Computed properties of PdPt2Te3Se3 (R3)

PdPt2Te3Se3 was derived from PdTeSe (P3m1) by replacing 66.7% of the Pd by Pt in an ordered pattern.

The DFT code relaxed the cell in r2SCAN, with the DFT code's soft PAW datasets, plane waves to 500 eV, Gaussian smearing of 0.1 eV. A copy was also relaxed with PBEsol and the machine-learned potential MACE-MPA-0.

Computing times, on virtual CPUs of a shared AMD EPYC server
Method | k-points | One run
r2SCAN | 6×6×6 | 2 min on 1 CPU
PBEsol | 6×6×6 | 56 s on 1 CPU
MACE-MPA-0 | n/a | under 1 s on 1 CPU
PBEsol+DMFT (w2dynamics) | 6×6×6 | not given
One run is the wall time to compute the 9-atom cell from scratch, at fixed geometry with those k-points, plus any analysis of its bands, orbitals and charges, which differs between methods. DMFT's k-points and times are for primitive cells, which can have fewer atoms, and one run covers its bands and all the iterations of its loop.

The density of states is a broadened average over interpolated bands, and can be 20% or more from the value at the Fermi level itself.

data_PdPt2Te3Se3
_symmetry_space_group_name_H-M 'R3'
_symmetry_Int_Tables_number 146
_cell_length_a 6.782
_cell_length_b 6.782
_cell_length_c 15.68
_cell_angle_alpha 90
_cell_angle_beta 90
_cell_angle_gamma 120
loop_
_atom_site_label
_atom_site_fract_x
_atom_site_fract_y
_atom_site_fract_z
Se1 0.3302 0.3322 0.0805
Pt1 0 0 0.9992
Pt2 0 0 0.3331
Pd1 0 0 0.667
Te1 0.3327 0.0002 0.2442

At 0 K, r2SCAN finds no imaginary vibration at the zone centre. Its r2SCAN energy of mixing from PdTeSe and PtTeSe in the P3m1 structure is +4 meV/atom.

Property | r2SCAN | PBEsol | MACE-MPA-0
Formation energy (eV/atom) | −0.387 | −0.384 | −0.381
Volume per atom (Å³) | 23.13 | 21.73 | 23.63
Bulk modulus (GPa) | n/a | 71 | 59
Density of states within 0.4 eV of E_F (states/eV per atom) | 0.36 | 0.39 | n/a
Shear modulus (GPa) | n/a | 35 | 23
Debye temperature from elasticity (K) | n/a | 229 | 190

It has no band gap in r2SCAN, and the states at the Fermi level are mainly Te p and Se p. Dynamical mean-field theory (PBEsol+DMFT in w2dynamics; U = 5.1 eV and J = 0.7 eV on Pd d; a static U of 3 eV on Se p and 2 eV on Te p) describes the paramagnet at 600 K. Such results depend on U and J, and some true Mott insulators stay metals. The paramagnet is a Fermi liquid. It has a mass enhancement of 1.0 and no large unscreened d moment.